Relaxed structures: In5PAs2Sb2

In In5PAs2Sb2, every In atom was replaced by B, Al or Ga. Each began in the structure of In5PAs2Sb2, and the atoms and the lattice relaxed within its symmetry.

In5PAs2Sb2 (Imm2), relaxed in r2SCAN:
{"group": "Imm2", "cell": {"a": 4.417, "b": 22.058, "c": 6.245}, "sites": [["As", "4d", 0, 0.1987, 0.0004], ["In", "2b", 0, 0.5, 0.2719], ["In", "4d", 0, 0.0964, 0.2277], ["In", "4d", 0, 0.2931, 0.2617], ["P", "2a", 0, 0, 0.9956], ["Sb", "4d", 0, 0.3981, 0.0015]]}

In5PAs2Sb2 (Imm2), relaxed in PBEsol:
{"group": "Imm2", "cell": {"a": 4.397, "b": 21.953, "c": 6.213}, "sites": [["As", "4d", 0, 0.1984, 0.0004], ["In", "2b", 0, 0.5, 0.2719], ["In", "4d", 0, 0.0961, 0.2278], ["In", "4d", 0, 0.2929, 0.2618], ["P", "2a", 0, 0, 0.9949], ["Sb", "4d", 0, 0.3979, 0.0017]]}

B5PAs2Sb2 (Imm2), relaxed in r2SCAN:
{"group": "Imm2", "cell": {"a": 3.472, "b": 17.338, "c": 4.941}, "sites": [["As", "4d", 0, 0.1992, 0.9982], ["B", "2b", 0, 0.5, 0.7146], ["B", "4d", 0, 0.0953, 0.7815], ["B", "4d", 0, 0.2929, 0.737], ["P", "2a", 0, 0, 0.9987], ["Sb", "4d", 0, 0.3992, 0.0016]]}

B5PAs2Sb2 (Imm2), relaxed in PBEsol:
{"group": "Imm2", "cell": {"a": 3.456, "b": 17.265, "c": 4.919}, "sites": [["As", "4d", 0, 0.1991, 0.0016], ["B", "2b", 0, 0.5, 0.2863], ["B", "4d", 0, 0.0953, 0.2178], ["B", "4d", 0, 0.2927, 0.2633], ["P", "2a", 0, 0, 0.001], ["Sb", "4d", 0, 0.3992, 0.9986]]}

Al5PAs2Sb2 (Imm2), relaxed in r2SCAN:
{"group": "Imm2", "cell": {"a": 4.123, "b": 20.598, "c": 5.84}, "sites": [["Al", "2b", 0, 0.5, 0.2766], ["Al", "4d", 0, 0.0967, 0.224], ["Al", "4d", 0, 0.2929, 0.2626], ["As", "4d", 0, 0.1992, 0.0002], ["P", "2a", 0, 0, 0.9971], ["Sb", "4d", 0, 0.3982, 0.0013]]}

Al5PAs2Sb2 (Imm2), relaxed in PBEsol:
{"group": "Imm2", "cell": {"a": 4.116, "b": 20.554, "c": 5.826}, "sites": [["Al", "2b", 0, 0.5, 0.2767], ["Al", "4d", 0, 0.0964, 0.2241], ["Al", "4d", 0, 0.2926, 0.2628], ["As", "4d", 0, 0.1988, 0], ["P", "2a", 0, 0, 0.9963], ["Sb", "4d", 0, 0.398, 0.0016]]}

Ga5PAs2Sb2 (Imm2), relaxed in r2SCAN:
{"group": "Imm2", "cell": {"a": 4.11, "b": 20.501, "c": 5.811}, "sites": [["As", "4d", 0, 0.1988, 0.0009], ["Ga", "2b", 0, 0.5, 0.275], ["Ga", "4d", 0, 0.0961, 0.2258], ["Ga", "4d", 0, 0.2931, 0.2619], ["P", "2a", 0, 0, 0.9971], ["Sb", "4d", 0, 0.3983, 0.0004]]}

Ga5PAs2Sb2 (Imm2), relaxed in PBEsol:
{"group": "Imm2", "cell": {"a": 4.101, "b": 20.446, "c": 5.793}, "sites": [["As", "4d", 0, 0.1985, 0.0007], ["Ga", "2b", 0, 0.5, 0.2752], ["Ga", "4d", 0, 0.0959, 0.2258], ["Ga", "4d", 0, 0.2928, 0.2621], ["P", "2a", 0, 0, 0.9964], ["Sb", "4d", 0, 0.3982, 0.0006]]}

Ga5PAs2Sb2 (Imm2), held on the lattice of In5PAs2Sb2, relaxed in r2SCAN:
{"group": "Imm2", "cell": {"a": 4.417, "b": 22.059, "c": 6.245}, "sites": [["As", "4d", 0, 0.1992, 0.0016], ["Ga", "2b", 0, 0.5, 0.2735], ["Ga", "4d", 0, 0.0963, 0.2282], ["Ga", "4d", 0, 0.2939, 0.2596], ["P", "2a", 0, 0, 0.0007], ["Sb", "4d", 0, 0.3991, 0.9986]]}

Ga5PAs2Sb2 (Imm2), held on the lattice of In5PAs2Sb2, relaxed in PBEsol:
{"group": "Imm2", "cell": {"a": 4.397, "b": 21.953, "c": 6.213}, "sites": [["As", "4d", 0, 0.1991, 0.0015], ["Ga", "2b", 0, 0.5, 0.2742], ["Ga", "4d", 0, 0.0961, 0.2278], ["Ga", "4d", 0, 0.2939, 0.2599], ["P", "2a", 0, 0, 0.0003], ["Sb", "4d", 0, 0.3991, 0.9985]]}
